Computed properties of In5PAsSb3 (Imm2)

In5PAsSb3 was modelled from Al5PAsSb3 (Imm2; itself made from AlSb by substitution) by replacing Al by In.

Structure relaxed by r2SCAN in our DFT code. Also run on that structure: the hybrid HSE06 (our DFT code).

Computing times, on virtual CPUs of a shared AMD EPYC server
Method | k-points | One run
r2SCAN (our DFT code) | 6×6×6 | 2.9 min on 2 CPUs
r2SCAN+D4 (our DFT code) | 6×6×6 | 2.1 min on 1 CPU
PBE0 (VASP) | 3×3×3 | not given
HSE06 (our DFT code) | 3×3×3 | 2.1 min on 2 CPUs
One run is the wall time to compute the 10-atom cell from scratch, at fixed geometry with those k-points, plus any analysis of its bands, orbitals and charges, which differs between methods.

Spin-orbit coupling is left out of the properties listed below, though the crystal holds Sb. The formation energy's elemental references include orthorhombic P. For the thermal conductivity, force constants were fitted to randomly displaced supercells, with k-meshes of their own, for the phonons' Boltzmann equation with three-phonon, four-phonon and isotope scattering. The crystal is perfect, ordered and at its 0 K volume, and conduction and scattering by electrons are left out. With r2SCAN or PBEsol, half of about 90 measured crystals came within a fifth and nine in ten within a factor of 2, not counting the softest and most anharmonic, for which no value is given. Where a gap was too narrow for Born charges, long-range dipole forces are left out, which in tests changed a value by up to about 10%. A random alloy can conduct several times less than an ordered one, and tens of times less if its masses differ widely. A learned potential lacks long-range dipole forces, and is typically 10 to 25% from DFT.

The crystal is orthorhombic (Imm2). Its primitive cell in extended XYZ format, in Å:
10
Lattice="0 -4.4889 0 -4.4893 0 0 2.2446 -2.2445 -15.7739" pbc="T T T"
In -2.245 -2.244 -15.696
In -2.245 -2.244 -2.843
In 0 -4.489 -6.218
In -2.245 -2.244 -9.598
In 0 -4.489 -12.967
P -2.245 -4.489 -14.336
As -2.245 -4.489 -1.378
Sb 0 -2.244 -4.532
Sb -2.245 -4.489 -7.908
Sb 0 -2.244 -11.281

Property | r2SCAN | HSE06
Band gap (eV) | 0.02 | 0.30
Formation energy (eV/atom) | −0.267 | n/a
Volume per atom (Å³) | 31.79 | n/a
Mean lattice thermal conductivity at 300 K (W/(m K)) | 9.4 | n/a

The r2SCAN gap is so narrow that the bands may be crossed or inverted. PBE0 typically makes a semiconductor's gap 0.5 eV too wide. The hybrid PBE0 in the program VASP disagrees on the band gap, giving 0.75 eV. PBEsol in our DFT code disagrees on the formation energy, giving −0.095 eV/atom.

At 0 K, r2SCAN finds no imaginary vibration at the zone centre.